Relaxed structures: CuSi2P3

In CuSi2P3, a fraction x of the Cu atoms was replaced by Li. Every composition used one cell of 12 atoms with 2 of these sites, and the atoms and the lattice relaxed.

CuSi2P3 (Cm), relaxed in optB86b-vdW (VASP):
{"group": "Cm", "cell": {"a": 6.453, "b": 11.074, "c": 3.696, "beta": 124.93}, "sites": [["Cu", "2a", 0.0002, 0, 0.0004], ["P", "2a", 0.2537, 0.5, 0.254], ["P", "4b", 0.2517, 0.1662, 0.2515], ["Si", "4b", 0.0108, 0.3364, 0.0106]]}

CuSi2P3 (Cm), relaxed in TM (VASP):
{"group": "Cm", "cell": {"a": 6.394, "b": 10.981, "c": 3.659, "beta": 124.89}, "sites": [["Cu", "2a", 0.0002, 0, 0.9999], ["P", "2a", 0.2525, 0.5, 0.2523], ["P", "4b", 0.2524, 0.1666, 0.2525], ["Si", "4b", 0.0107, 0.3363, 0.0108]]}

CuSi2P3 (Cm), relaxed in r2SCAN+rVV10 (our DFT code):
{"group": "Cm", "cell": {"a": 6.416, "b": 11.008, "c": 3.675, "beta": 124.94}, "sites": [["Cu", "2a", 0.0011, 0, 0.0021], ["P", "2a", 0.2539, 0.5, 0.2549], ["P", "4b", 0.2513, 0.1663, 0.2508], ["Si", "4b", 0.0105, 0.3367, 0.0101]]}

CuSi2P3 (started in Cm), relaxed in HSE06 (our DFT code):
{"group": "Imm2", "cell": {"a": 3.674, "b": 11.053, "c": 5.305}, "sites": [["Cu", "2a", 0, 0, 0.9977], ["P", "2b", 0, 0.5, 0.7516], ["P", "4d", 0, 0.168, 0.7469], ["Si", "4d", 0, 0.3367, 0.9893]]}

LiCuSi4P6 (Cm), relaxed in PBEsol (our DFT code):
{"group": "Cm", "cell": {"a": 6.484, "b": 11.107, "c": 6.483, "beta": 111.33}, "sites": [["Cu", "2a", 0.0015, 0.5, 0.5036], ["Li", "2a", 0.4989, 0.5, 0.0016], ["P", "2a", 0.3756, 0.5, 0.6169], ["P", "2a", 0.3836, 0, 0.1293], ["P", "4b", 0.3675, 0.3258, 0.1284], ["P", "4b", 0.3756, 0.1652, 0.6254], ["Si", "4b", 0.4925, 0.1624, 0.0048], ["Si", "4b", 0.4952, 0.335, 0.505]]}

LiCuSi4P6 (Cm), relaxed in optB86b-vdW (VASP):
{"group": "Cm", "cell": {"a": 6.529, "b": 11.172, "c": 6.529, "beta": 111.5}, "sites": [["Cu", "2a", 0.0011, 0.5, 0.503], ["Li", "2a", 0.4988, 0.5, 0.0013], ["P", "2a", 0.3771, 0.5, 0.617], ["P", "2a", 0.3832, 0, 0.1267], ["P", "4b", 0.3679, 0.326, 0.1287], ["P", "4b", 0.375, 0.1662, 0.6261], ["Si", "4b", 0.4927, 0.1625, 0.0054], ["Si", "4b", 0.4948, 0.3353, 0.5052]]}

LiCuSi4P6 (Cm), relaxed in TM (VASP):
{"group": "Cm", "cell": {"a": 6.473, "b": 11.092, "c": 6.472, "beta": 111.71}, "sites": [["Cu", "2a", 0.0024, 0.5, 0.5073], ["Li", "2a", 0.4966, 0.5, 0.0037], ["P", "2a", 0.3802, 0.5, 0.6177], ["P", "2a", 0.3841, 0, 0.128], ["P", "4b", 0.3669, 0.3251, 0.1275], ["P", "4b", 0.3747, 0.167, 0.6253], ["Si", "4b", 0.4921, 0.1621, 0.0043], ["Si", "4b", 0.4951, 0.3352, 0.5039]]}

LiCuSi4P6 (Cm), relaxed in r2SCAN+rVV10 (our DFT code):
{"group": "Cm", "cell": {"a": 6.495, "b": 11.114, "c": 6.493, "beta": 111.41}, "sites": [["Cu", "2a", 0.4995, 0, 0.5031], ["Li", "2a", 0.4986, 0.5, 0.0003], ["P", "2a", 0.3755, 0.5, 0.6148], ["P", "2a", 0.384, 0, 0.127], ["P", "4b", 0.3679, 0.3253, 0.1295], ["P", "4b", 0.3754, 0.1663, 0.6265], ["Si", "4b", 0.4932, 0.1624, 0.0055], ["Si", "4b", 0.4953, 0.3354, 0.5054]]}

LiCuSi4P6 (Cm), relaxed in r2SCANh (our DFT code):
{"group": "Cm", "cell": {"a": 6.505, "b": 11.124, "c": 6.504, "beta": 111.49}, "sites": [["Cu", "2a", 0.4991, 0, 0.5031], ["Li", "2a", 0.4987, 0.5, 0], ["P", "2a", 0.3764, 0.5, 0.6137], ["P", "2a", 0.3848, 0, 0.1257], ["P", "4b", 0.3676, 0.3248, 0.13], ["P", "4b", 0.3748, 0.1672, 0.6272], ["Si", "4b", 0.4933, 0.1625, 0.0056], ["Si", "4b", 0.4953, 0.3354, 0.5054]]}

LiCuSi4P6 (Cm), relaxed in HSE06 (our DFT code):
{"group": "Cm", "cell": {"a": 6.517, "b": 11.139, "c": 6.516, "beta": 111.61}, "sites": [["Cu", "2a", 0.499, 0, 0.5028], ["Li", "2a", 0.4986, 0.5, 0.9998], ["P", "2a", 0.3781, 0.5, 0.6144], ["P", "2a", 0.384, 0, 0.1236], ["P", "4b", 0.3679, 0.325, 0.1302], ["P", "4b", 0.3741, 0.1681, 0.6278], ["Si", "4b", 0.4935, 0.1628, 0.0057], ["Si", "4b", 0.4953, 0.3354, 0.5055]]}

LiSi2P3 (Imm2), relaxed in r2SCAN (our DFT code):
{"group": "Imm2", "cell": {"a": 3.666, "b": 11.263, "c": 5.52}, "sites": [["Li", "2b", 0, 0.5, 0.9988], ["P", "2a", 0, 0, 0.7764], ["P", "4d", 0, 0.3234, 0.7349], ["Si", "4d", 0, 0.1644, 0.9881]]}

LiSi2P3 (Imm2), relaxed in PBEsol (our DFT code):
{"group": "Imm2", "cell": {"a": 3.65, "b": 11.228, "c": 5.499}, "sites": [["Li", "2b", 0, 0.5, 0.9984], ["P", "2a", 0, 0, 0.7731], ["P", "4d", 0, 0.3247, 0.7369], ["Si", "4d", 0, 0.1643, 0.9879]]}
